Relaxed structures: CaCu2Zn9

One point defect at a time was put into CaCu2Zn9: Cu vacancy; Zn vacancy (8-fold site); Cu interstitial. The perfect cell has 36 atoms. Its lattice was held, and the atoms relaxed.

CaCu2Zn9 (P6/mmm), relaxed in r2SCAN:
{"group": "P6/mmm", "cell": {"a": 8.25, "c": 3.139}, "sites": [["Ca", "1a", 0, 0, 0], ["Cu", "2c", "1/3", "2/3", 0], ["Zn", "3f", 0, 0.5, 0], ["Zn", "6m", 0.1909, 0.3818, 0.5]]}

CaCu2Zn9 (P6/mmm), relaxed in PBEsol:
{"group": "P6/mmm", "cell": {"a": 8.223, "c": 3.098}, "sites": [["Ca", "1a", 0, 0, 0], ["Cu", "2c", "1/3", "2/3", 0], ["Zn", "3f", 0, 0.5, 0], ["Zn", "6m", 0.19, 0.38, 0.5]]}

A neutral Cu vacancy in CaCu2Zn9 (P6/mmm), 36-atom cell, relaxed in r2SCAN:
{"group": "P-6m2", "cell": {"a": 8.25, "c": 9.416}, "sites": [["Ca", "1a", 0, 0, 0], ["Ca", "2g", 0, 0, 0.3327], ["Cu", "1e", "2/3", "1/3", 0], ["Cu", "2h", "1/3", "2/3", 0.3484], ["Cu", "2i", "2/3", "1/3", 0.3362], ["Zn", "3j", 0.0122, 0.5061, 0], ["Zn", "3k", 0.187, 0.374, 0.5], ["Zn", "3k", 0.3797, 0.1899, 0.5], ["Zn", "6n", 0.001, 0.5005, 0.3314], ["Zn", "6n", 0.196, 0.3921, 0.1661], ["Zn", "6n", 0.3843, 0.1922, 0.1666]]}

A neutral Cu vacancy in CaCu2Zn9 (P6/mmm), 36-atom cell, relaxed in PBEsol:
{"group": "P-6m2", "cell": {"a": 8.223, "c": 9.293}, "sites": [["Ca", "1a", 0, 0, 0], ["Ca", "2g", 0, 0, 0.3325], ["Cu", "1e", "2/3", "1/3", 0], ["Cu", "2h", "1/3", "2/3", 0.3479], ["Cu", "2i", "2/3", "1/3", 0.3331], ["Zn", "3j", 0.0138, 0.5069, 0], ["Zn", "3k", 0.1862, 0.3724, 0.5], ["Zn", "3k", 0.3796, 0.1898, 0.5], ["Zn", "6n", 0.0009, 0.5004, 0.3317], ["Zn", "6n", 0.1947, 0.3894, 0.1662], ["Zn", "6n", 0.381, 0.1905, 0.1657]]}

A neutral Zn vacancy (8-fold site) in CaCu2Zn9 (P6/mmm), 36-atom cell, relaxed in r2SCAN:
{"group": "Amm2", "cell": {"a": 9.416, "b": 8.25, "c": 14.29}, "sites": [["Ca", "2b", 0.5, 0, 0.99], ["Ca", "4c", 0.1648, 0, 0.0141], ["Cu", "2b", 0.5, 0, 0.3388], ["Cu", "2b", 0.5, 0, 0.673], ["Cu", "4c", 0.1641, 0, 0.3313], ["Cu", "4c", 0.1831, 0, 0.6658], ["Zn", "2a", 0, 0, 0.8071], ["Zn", "2b", 0.5, 0, 0.5038], ["Zn", "4c", 0.1844, 0, 0.4981], ["Zn", "4c", 0.3146, 0, 0.8138], ["Zn", "4c", 0.3452, 0, 0.1949], ["Zn", "4d", 0, 0.1842, 0.5858], ["Zn", "4d", 0, 0.2171, 0.4027], ["Zn", "4e", 0.5, 0.2405, 0.7637], ["Zn", "8f", 0.1486, 0.2352, 0.236], ["Zn", "8f", 0.324, 0.2171, 0.4042], ["Zn", "8f", 0.3457, 0.221, 0.5989]]}

A neutral Zn vacancy (8-fold site) in CaCu2Zn9 (P6/mmm), 36-atom cell, relaxed in PBEsol:
{"group": "Amm2", "cell": {"a": 9.293, "b": 8.223, "c": 14.243}, "sites": [["Ca", "2a", 0, 0, 0.9898], ["Ca", "4c", 0.3352, 0, 0.0145], ["Cu", "2a", 0, 0, 0.339], ["Cu", "2a", 0, 0, 0.6729], ["Cu", "4c", 0.3179, 0, 0.6658], ["Cu", "4c", 0.3406, 0, 0.3314], ["Zn", "2a", 0, 0, 0.5038], ["Zn", "2b", 0.5, 0, 0.8081], ["Zn", "4c", 0.1548, 0, 0.1947], ["Zn", "4c", 0.1859, 0, 0.8143], ["Zn", "4c", 0.3173, 0, 0.4981], ["Zn", "4d", 0, 0.2405, 0.7636], ["Zn", "4e", 0.5, 0.1875, 0.5857], ["Zn", "4e", 0.5, 0.2205, 0.4034], ["Zn", "8f", 0.1547, 0.2218, 0.5982], ["Zn", "8f", 0.1773, 0.2175, 0.4043], ["Zn", "8f", 0.3507, 0.2348, 0.2357]]}

A neutral Cu interstitial in CaCu2Zn9 (P6/mmm), 36-atom cell, relaxed in r2SCAN:
{"group": "Amm2", "cell": {"a": 9.416, "b": 14.29, "c": 8.25}, "sites": [["Ca", "2a", 0, 0, 0.9918], ["Ca", "4c", 0.3306, 0, 0.9949], ["Cu", "2a", 0, 0, 0.341], ["Cu", "4d", 0, 0.1567, 0.4936], ["Cu", "8f", 0.3558, 0.1651, 0.4939], ["Zn", "2a", 0, 0, 0.6274], ["Zn", "4c", 0.3193, 0, 0.4937], ["Zn", "4d", 0, 0.2496, 0.2434], ["Zn", "4e", 0.5, 0.0893, 0.2743], ["Zn", "4e", 0.5, 0.0899, 0.7146], ["Zn", "4e", 0.5, 0.1845, 0.992], ["Zn", "8f", 0.1732, 0.201, 0.9932], ["Zn", "8f", 0.1852, 0.108, 0.2765], ["Zn", "8f", 0.188, 0.1096, 0.7135], ["Zn", "8f", 0.3505, 0.2481, 0.2421]]}

A neutral Cu interstitial in CaCu2Zn9 (P6/mmm), 36-atom cell, relaxed in PBEsol:
{"group": "Amm2", "cell": {"a": 9.293, "b": 14.243, "c": 8.223}, "sites": [["Ca", "2a", 0, 0, 0.0082], ["Ca", "4c", 0.3308, 0, 0.004], ["Cu", "2a", 0, 0, 0.6584], ["Cu", "4d", 0, 0.1565, 0.5064], ["Cu", "8f", 0.3552, 0.1651, 0.5062], ["Zn", "2a", 0, 0, 0.3722], ["Zn", "4c", 0.3157, 0, 0.5095], ["Zn", "4d", 0, 0.2486, 0.2552], ["Zn", "4e", 0.5, 0.0891, 0.7265], ["Zn", "4e", 0.5, 0.0892, 0.2851], ["Zn", "4e", 0.5, 0.1836, 0.0074], ["Zn", "8f", 0.1724, 0.1999, 0.0063], ["Zn", "8f", 0.1849, 0.1085, 0.7265], ["Zn", "8f", 0.1897, 0.1081, 0.2843], ["Zn", "8f", 0.3508, 0.2487, 0.7575]]}
